Relaxed structures: ZnO2

In ZnO2, one Zn atom in 16 was replaced by Mg, Pd or Pb. All runs used one cell of 48 atoms, in which the atoms and the lattice relaxed.

ZnO2 (Pa-3), relaxed in optPBE-vdW (VASP):
{"group": "Pa-3", "cell": {"a": 4.964}, "sites": [["O", "8c", 0.0883, 0.0883, 0.0883], ["Zn", "4b", 0, 0, 0.5]]}

Mg substituting for Zn in ZnO2 (Pa-3), 1 in 16, relaxed in HSE06 (our DFT code):
{"group": "R-3", "cell": {"a": 13.812, "c": 8.453}, "sites": [["Mg", "3a", 0, 0, 0], ["O", "6c", 0, 0, 0.4142], ["O", "18f", 0.0001, 0.5, 0.4142], ["O", "18f", 0.0258, 0.889, 0.1368], ["O", "18f", 0.0262, 0.3881, 0.1378], ["O", "18f", 0.0286, 0.8071, 0.4714], ["O", "18f", 0.0547, 0.1947, 0.1947], ["Zn", "9e", 0, 0.5, 0], ["Zn", "18f", 0, 0.2498, 0.9995], ["Zn", "18f", 0.0831, 0.1667, 0.667]]}

Mg substituting for Zn in ZnO2 (Pa-3), 1 in 16, relaxed in PBEsol (our DFT code):
{"group": "R-3", "cell": {"a": 13.771, "c": 8.426}, "sites": [["Mg", "3a", 0, 0, 0], ["O", "6c", 0, 0, 0.4124], ["O", "18f", 0.0001, 0.5, 0.4124], ["O", "18f", 0.0245, 0.8879, 0.1366], ["O", "18f", 0.0251, 0.3875, 0.1371], ["O", "18f", 0.0293, 0.8084, 0.471], ["O", "18f", 0.0541, 0.1953, 0.1953], ["Zn", "9e", 0, 0.5, 0], ["Zn", "18f", 0, 0.7501, 0.0006], ["Zn", "18f", 0.0831, 0.1668, 0.6668]]}

Mg substituting for Zn in ZnO2 (Pa-3), 1 in 16, relaxed in r2SCAN (our DFT code):
{"group": "R-3", "cell": {"a": 13.779, "c": 8.432}, "sites": [["Mg", "3a", 0, 0, 0], ["O", "6c", 0, 0, 0.4122], ["O", "18f", 0.0001, 0.5, 0.4122], ["O", "18f", 0.0244, 0.8881, 0.1363], ["O", "18f", 0.0249, 0.3874, 0.1371], ["O", "18f", 0.0293, 0.8085, 0.4708], ["O", "18f", 0.0541, 0.1954, 0.1954], ["Zn", "9e", 0, 0.5, 0], ["Zn", "18f", 0, 0.2499, 0.9995], ["Zn", "18f", 0.0831, 0.1667, 0.6669]]}

Mg substituting for Zn in ZnO2 (Pa-3), 1 in 16, relaxed in optPBE-vdW (VASP):
{"group": "R-3", "cell": {"a": 14.031, "c": 8.585}, "sites": [["Mg", "3a", 0, 0, 0], ["O", "6c", 0, 0, 0.4116], ["O", "18f", 0.0001, 0.5, 0.4116], ["O", "18f", 0.024, 0.8886, 0.1353], ["O", "18f", 0.0245, 0.3872, 0.1368], ["O", "18f", 0.0295, 0.8088, 0.4706], ["O", "18f", 0.0538, 0.1953, 0.1953], ["Zn", "9e", 0, 0.5, 0], ["Zn", "18f", 0, 0.7503, 0.0007], ["Zn", "18f", 0.083, 0.1667, 0.6671]]}

Mg substituting for Zn in ZnO2 (Pa-3), 1 in 16, relaxed in r2SCAN+rVV10 (our DFT code):
{"group": "R-3", "cell": {"a": 13.735, "c": 8.405}, "sites": [["Mg", "3a", 0, 0, 0], ["O", "6c", 0, 0, 0.4117], ["O", "18f", 0.0001, 0.5, 0.4117], ["O", "18f", 0.0241, 0.888, 0.1361], ["O", "18f", 0.0246, 0.3872, 0.1369], ["O", "18f", 0.0295, 0.8088, 0.4707], ["O", "18f", 0.0539, 0.1956, 0.1956], ["Zn", "9e", 0, 0.5, 0], ["Zn", "18f", 0, 0.7501, 0.0005], ["Zn", "18f", 0.0831, 0.1667, 0.6669]]}

Pd substituting for Zn in ZnO2 (Pa-3), 1 in 16, spin-polarized, relaxed in HSE06 (our DFT code):
{"group": "R-3", "cell": {"a": 13.857, "c": 8.497}, "sites": [["O", "6c", 0, 0, 0.4145], ["O", "18f", 0.0004, 0.5002, 0.5855], ["O", "18f", 0.0265, 0.3881, 0.1384], ["O", "18f", 0.0273, 0.884, 0.1436], ["O", "18f", 0.0288, 0.8074, 0.4721], ["O", "18f", 0.0556, 0.1972, 0.1972], ["Pd", "3a", 0, 0, 0], ["Zn", "9e", 0, 0.5, 0], ["Zn", "18f", 0.0001, 0.2511, 0.0006], ["Zn", "18f", 0.0833, 0.9162, 0.6653]]}

Pd substituting for Zn in ZnO2 (Pa-3), 1 in 16, spin-polarized, relaxed in PBEsol (our DFT code):
{"group": "R-3", "cell": {"a": 13.805, "c": 8.471}, "sites": [["O", "6c", 0, 0, 0.4128], ["O", "18f", 0.0004, 0.5002, 0.5872], ["O", "18f", 0.0252, 0.3875, 0.1381], ["O", "18f", 0.0265, 0.884, 0.143], ["O", "18f", 0.0292, 0.8085, 0.4714], ["O", "18f", 0.0549, 0.1982, 0.1982], ["Pd", "3a", 0, 0, 0], ["Zn", "9e", 0, 0.5, 0], ["Zn", "18f", 0.0001, 0.251, 0.0008], ["Zn", "18f", 0.0832, 0.9162, 0.6654]]}

Pd substituting for Zn in ZnO2 (Pa-3), 1 in 16, spin-polarized, relaxed in r2SCAN (our DFT code):
{"group": "R-3", "cell": {"a": 13.823, "c": 8.48}, "sites": [["O", "6c", 0, 0, 0.4125], ["O", "18f", 0.0005, 0.5002, 0.5875], ["O", "18f", 0.0252, 0.3875, 0.138], ["O", "18f", 0.0262, 0.883, 0.1437], ["O", "18f", 0.0295, 0.8088, 0.4714], ["O", "18f", 0.0548, 0.1981, 0.1981], ["Pd", "3a", 0, 0, 0], ["Zn", "9e", 0, 0.5, 0], ["Zn", "18f", 0.0001, 0.2511, 0.0008], ["Zn", "18f", 0.0832, 0.9162, 0.6652]]}

Pd substituting for Zn in ZnO2 (Pa-3), 1 in 16, spin-polarized, relaxed in optPBE-vdW (VASP):
{"group": "R-3", "cell": {"a": 14.078, "c": 8.636}, "sites": [["O", "6c", 0, 0, 0.412], ["O", "18f", 0.0004, 0.5002, 0.588], ["O", "18f", 0.0247, 0.3873, 0.1378], ["O", "18f", 0.0259, 0.8838, 0.1427], ["O", "18f", 0.0295, 0.809, 0.4711], ["O", "18f", 0.0547, 0.1984, 0.1984], ["Pd", "3a", 0, 0, 0], ["Zn", "9e", 0, 0.5, 0], ["Zn", "18f", 0.0001, 0.251, 0.0008], ["Zn", "18f", 0.0832, 0.9161, 0.6653]]}

Pd substituting for Zn in ZnO2 (Pa-3), 1 in 16, spin-polarized, relaxed in r2SCAN+rVV10 (our DFT code):
{"group": "R-3", "cell": {"a": 13.776, "c": 8.453}, "sites": [["O", "6c", 0, 0, 0.4121], ["O", "18f", 0.0005, 0.5002, 0.5879], ["O", "18f", 0.0249, 0.3874, 0.1379], ["O", "18f", 0.0259, 0.8829, 0.1435], ["O", "18f", 0.0296, 0.809, 0.4712], ["O", "18f", 0.0545, 0.1982, 0.1982], ["Pd", "3a", 0, 0, 0], ["Zn", "9e", 0, 0.5, 0], ["Zn", "18f", 0.0001, 0.2511, 0.0009], ["Zn", "18f", 0.0832, 0.9161, 0.6652]]}

Pb substituting for Zn in ZnO2 (Pa-3), 1 in 16, relaxed in HSE06 (our DFT code):
{"group": "R-3", "cell": {"a": 13.974, "c": 8.584}, "sites": [["O", "6c", 0, 0, 0.4149], ["O", "18f", 0.0013, 0.5007, 0.5849], ["O", "18f", 0.0261, 0.3045, 0.471], ["O", "18f", 0.0269, 0.8704, 0.1569], ["O", "18f", 0.0314, 0.8092, 0.4752], ["O", "18f", 0.0569, 0.1988, 0.1989], ["Pb", "3a", 0, 0, 0], ["Zn", "9e", 0, 0.5, 0], ["Zn", "18f", 0.0001, 0.2544, 0], ["Zn", "18f", 0.0836, 0.1686, 0.6616]]}

Pb substituting for Zn in ZnO2 (Pa-3), 1 in 16, relaxed in PBEsol (our DFT code):
{"group": "R-3", "cell": {"a": 13.914, "c": 8.564}, "sites": [["O", "6c", 0, 0, 0.4133], ["O", "18f", 0.0013, 0.5006, 0.5865], ["O", "18f", 0.0261, 0.8699, 0.1565], ["O", "18f", 0.0271, 0.3059, 0.4713], ["O", "18f", 0.0319, 0.8104, 0.4744], ["O", "18f", 0.0559, 0.1995, 0.1994], ["Pb", "3a", 0, 0, 0], ["Zn", "9e", 0, 0.5, 0], ["Zn", "18f", 0, 0.2543, 0.0009], ["Zn", "18f", 0.0838, 0.1685, 0.6617]]}

Pb substituting for Zn in ZnO2 (Pa-3), 1 in 16, relaxed in r2SCAN (our DFT code):
{"group": "R-3", "cell": {"a": 13.931, "c": 8.566}, "sites": [["O", "6c", 0, 0, 0.4129], ["O", "18f", 0.0014, 0.5006, 0.5869], ["O", "18f", 0.0259, 0.8692, 0.1569], ["O", "18f", 0.0271, 0.3058, 0.4711], ["O", "18f", 0.0323, 0.8107, 0.4743], ["O", "18f", 0.0554, 0.1991, 0.1991], ["Pb", "3a", 0, 0, 0], ["Zn", "9e", 0, 0.5, 0], ["Zn", "18f", 0, 0.2545, 0.0008], ["Zn", "18f", 0.0837, 0.1686, 0.6615]]}

Pb substituting for Zn in ZnO2 (Pa-3), 1 in 16, relaxed in optPBE-vdW (VASP):
{"group": "R-3", "cell": {"a": 14.19, "c": 8.724}, "sites": [["O", "6c", 0, 0, 0.4124], ["O", "18f", 0.0013, 0.5007, 0.5874], ["O", "18f", 0.0254, 0.87, 0.1556], ["O", "18f", 0.0269, 0.3875, 0.1374], ["O", "18f", 0.0321, 0.8108, 0.4742], ["O", "18f", 0.0557, 0.1996, 0.1996], ["Pb", "3a", 0, 0, 0], ["Zn", "9e", 0, 0.5, 0], ["Zn", "18f", 0.0001, 0.2543, 0.0006], ["Zn", "18f", 0.0837, 0.1686, 0.6616]]}

Pb substituting for Zn in ZnO2 (Pa-3), 1 in 16, relaxed in r2SCAN+rVV10 (our DFT code):
{"group": "R-3", "cell": {"a": 13.88, "c": 8.54}, "sites": [["O", "6c", 0, 0, 0.4125], ["O", "18f", 0.0014, 0.5006, 0.5873], ["O", "18f", 0.0258, 0.869, 0.1569], ["O", "18f", 0.0273, 0.388, 0.138], ["O", "18f", 0.0325, 0.8111, 0.474], ["O", "18f", 0.0548, 0.199, 0.199], ["Pb", "3a", 0, 0, 0], ["Zn", "9e", 0, 0.5, 0], ["Zn", "18f", 0.0001, 0.7456, 0.9989], ["Zn", "18f", 0.0837, 0.1685, 0.6617]]}
